SnGeC4 (P3m1)

SnGeC4 was derived from SnGeSi4 (P3m1; itself made from Si by substitution) by replacing Si by C.

How was it computed?
The geometry is from r2SCAN (our DFT code, 500 eV cutoff) under symmetry constraints. Single-point runs followed with the hybrid HSE03 (VASP). Values from the machine-learned potential PET-MAD-S 1.6 follow a separate relaxation.

Computing times, on virtual CPUs of a shared Intel Xeon (Granite Rapids) server
Method | k-points | One run
r2SCAN (our DFT code) | 9×9×3 | 40 s on 1 CPU
r2SCAN (GPAW) | 9×9×3 | not given
LAK (VASP) | 9×9×3 | not given
HSE03 (VASP) | 5×5×2 | not given
PET-MAD-S 1.6 | n/a | under 1 s on 1 CPU
One run is the wall time to compute the 6-atom cell from scratch, at fixed geometry with those k-points, plus any analysis of its bands, orbitals and charges, which differs between methods.

A machine-learned potential finds that this structure, once disturbed, distorts and gains at least 304 meV per atom. The formation energy's elemental references include diamond-cubic C.

Where are the atoms?
data_SnGeC4
_symmetry_space_group_name_H-M 'P3m1'
_symmetry_Int_Tables_number 156
_cell_length_a 3.186
_cell_length_b 3.186
_cell_length_c 7.769
_cell_angle_alpha 90
_cell_angle_beta 90
_cell_angle_gamma 120
loop_
_atom_site_label
_atom_site_fract_x
_atom_site_fract_y
_atom_site_fract_z
C1 0 0 0.2591
C2 0.3333 0.6667 0.1873
C3 0 0 0.4487
C4 0.6667 0.3333 0.8487
Ge1 0.3333 0.6667 0.9363
Sn1 0.6667 0.3333 0.5699

What is known of its stability?
At 0 K, r2SCAN finds it unstable against strain. In r2SCAN it is unstable against its elements.

What does the calculation predict?
Method | Band gap (eV) | Formation energy (eV/atom) | Volume per atom (Å³) | Highest TO phonon at Γ (cm⁻¹)
r2SCAN | 0.03 | 1.125 | 11.38 | 1151
HSE03 | 0.54 | n/a | n/a | n/a
PET-MAD-S 1.6 | n/a | 1.144 | 11.42 | 1176

The r2SCAN gap is so narrow that the bands may be crossed or inverted.